Monoclinic La2Au2Cu from first principles

The starting structure is a calculated one from the Alexandria database (agm005948836).

How was it computed?
We optimised the atoms and lattice with plane-wave r2SCAN in our DFT code, keeping the symmetry. For comparison we relaxed it with the hybrid HSE06 (our DFT code) and PBEsol (our DFT code).

Computing times, on virtual CPUs of a shared AMD EPYC server
Method | k-points | One run
r2SCAN (our DFT code) | 8×8×3 | 1.8 min on 1 CPU
PBEsol (our DFT code) | 8×8×3 | 79 s on 1 CPU
r2SCAN+SOC (our DFT code) | 8×8×3 | 86 s on 4 CPUs
TASK (VASP) | 8×8×3 | not given
HSE06 (our DFT code) | 8×8×3 | 81 s on 8 CPUs
One run is the wall time to compute the 10-atom cell from scratch, at fixed geometry with those k-points, plus any analysis of its bands, orbitals and charges, which differs between methods.

HSE06 tends to make a metal's bands too wide and its moments too large, so a GGA is often nearer to measurement. The density of states is a broadened average over interpolated bands, and can be 20% or more from the value at the Fermi level itself.

Where are the atoms?
data_La2Au2Cu
_symmetry_space_group_name_H-M 'C2/m'
_symmetry_Int_Tables_number 12
_cell_length_a 11.166
_cell_length_b 4.284
_cell_length_c 11.615
_cell_angle_alpha 90
_cell_angle_beta 117.12
_cell_angle_gamma 90
loop_
_atom_site_label
_atom_site_fract_x
_atom_site_fract_y
_atom_site_fract_z
Cu1 0.2779 0 0.6785
La1 0.0397 0 0.3546
La2 0.1881 0 0.1112
Au1 0.3581 0 0.4184
Au2 0.4747 0 0.1199

What does the calculation predict?
Property | r2SCAN | HSE06 | PBEsol
Formation energy (eV/atom) | −0.699 | −0.664 | −0.614
Volume per atom (Å³) | 24.73 | 24.96 | 23.40
Density of states at E_F (states/eV per atom) | 0.74 | 0.60 | 0.75
Highest phonon at Γ (cm⁻¹) | n/a | n/a | 183

It has no band gap in r2SCAN, and the states at the Fermi level are mainly La d. It has none in HSE06 either. r2SCAN in the program GPAW has no result, as it didn't converge within the allowed steps. PBEsol in the program GPAW has no result, as it didn't converge within the allowed steps.

What is known of its stability?
At 0 K, PBEsol finds no imaginary vibration at the zone centre.